Relaxed structures: CuGeNO

Films of CuGeNO were cut with (010) or (110) faces. Each has the bulk's composition, and bare surfaces. Indices refer to the conventional cell of the ordered crystal (Pmc21). The in-plane lattice was held at the bulk's, and all atoms relaxed.

The (010) surface of CuGeNO (Pmc21), 13.5 Å film, relaxed in r2SCAN (VASP):
16
Lattice="5.11 0 0 0 3.0666 0 0 0 26.3739" pbc="T T F"
N 3.607 0 7.896
Cu 0.396 0 8.135
Ge 3.301 1.533 8.801
O 1.481 1.533 9.239
O 4.013 1.533 10.475
Ge 0.627 1.533 10.856
N 1.027 0 11.796
Cu 2.407 0 13.07
Cu 4.962 0 13.304
N 3.582 0 14.578
Ge 3.182 1.533 15.518
O 1.458 1.533 15.898
O 4.036 1.533 17.135
Ge 0.746 1.533 17.573
Cu 2.951 0 18.239
N 1.052 0 18.478

The (110) surface of CuGeNO (Pmc21), 8.4 Å film, relaxed in r2SCAN (VASP):
24
Lattice="5.11 0 0 0 7.4194 0 0 0 19.7506" pbc="T T F"
Ge 3.352 5.798 6.579
N 1.088 2.389 6.694
O 1.622 5.411 6.834
Cu 2.42 1.282 7.139
Cu 4.972 1.154 7.183
O 4.174 4.393 7.298
Ge 0.795 3.971 7.467
N 3.634 7.368 7.639
N 1.054 3.823 9.338
Ge 3.308 7.136 9.457
O 1.583 6.768 9.633
Cu 2.396 2.611 9.848
Cu 4.951 2.473 9.903
O 4.138 5.735 10.117
Ge 0.753 5.367 10.294
N 3.609 1.261 10.412
N 1.079 5.136 12.112
Ge 3.35 1.114 12.284
O 1.619 0.691 12.453
Cu 4.975 3.802 12.611
Cu 2.417 3.93 12.568
O 4.177 7.093 12.917
N 3.643 2.696 13.057
Ge 0.797 6.706 13.172

The (110) surface of CuGeNO (Pmc21), 8.4 Å film, relaxed in PBEsol (GPAW):
24
Lattice="5.0776 0 0 0 7.4356 0 0 0 19.7506" pbc="T T F"
Ge 3.329 5.814 6.578
N 1.108 2.396 6.655
O 1.565 5.467 6.797
Cu 2.438 1.299 7.139
Cu 4.976 1.161 7.191
O 4.104 4.361 7.298
Ge 0.79 3.982 7.452
N 3.638 7.39 7.637
N 1.064 3.825 9.329
Ge 3.275 7.153 9.459
O 1.517 6.824 9.612
Cu 4.94 2.473 9.896
Cu 2.401 2.622 9.855
O 4.056 5.707 10.139
Ge 0.736 5.378 10.291
N 3.603 1.27 10.421
N 1.099 5.141 12.113
Ge 3.329 1.113 12.299
O 1.566 0.734 12.452
Cu 4.977 3.796 12.612
Cu 2.437 3.934 12.56
O 4.104 7.063 12.953
N 3.647 2.699 13.096
Ge 0.79 6.717 13.173
